Relaxed structures: TiSi2

One point defect at a time was put into TiSi2: Ti vacancy; B interstitial. The perfect cell has 36 atoms. Its lattice was held, and the atoms relaxed.

A neutral B interstitial in TiSi2 (Fddd), 36-atom cell, relaxed in PBEsol (Quantum ESPRESSO):
{"group": "C2", "cell": {"a": 14.272, "b": 8.51, "c": 8.169, "beta": 90.0}, "sites": [["B", "2a", 0, 0.3063, 0], ["Si", "4c", 0.0004, 0.6622, 0.6629], ["Si", "4c", 0.005, 0.1451, 0.1824], ["Si", "4c", 0.083, 0.912, 0.4143], ["Si", "4c", 0.0836, 0.9087, 0.0828], ["Si", "4c", 0.0837, 0.4128, 0.5811], ["Si", "4c", 0.0988, 0.4326, 0.8902], ["Si", "4c", 0.1664, 0.1651, 0.3404], ["Si", "4c", 0.1666, 0.1627, 0.6637], ["Si", "4c", 0.1671, 0.6631, 0.1641], ["Si", "4c", 0.1746, 0.6735, 0.8333], ["Si", "4c", 0.2496, 0.4141, 0.4115], ["Si", "4c", 0.2498, 0.9197, 0.9173], ["Ti", "2a", 0, 0.659, 0], ["Ti", "2b", 0, 0.1631, 0.5], ["Ti", "4c", 0.0812, 0.4119, 0.2417], ["Ti", "4c", 0.0845, 0.9107, 0.7488], ["Ti", "4c", 0.1621, 0.1682, 0.0008], ["Ti", "4c", 0.1669, 0.664, 0.4997], ["Ti", "4c", 0.2482, 0.9138, 0.2541]]}
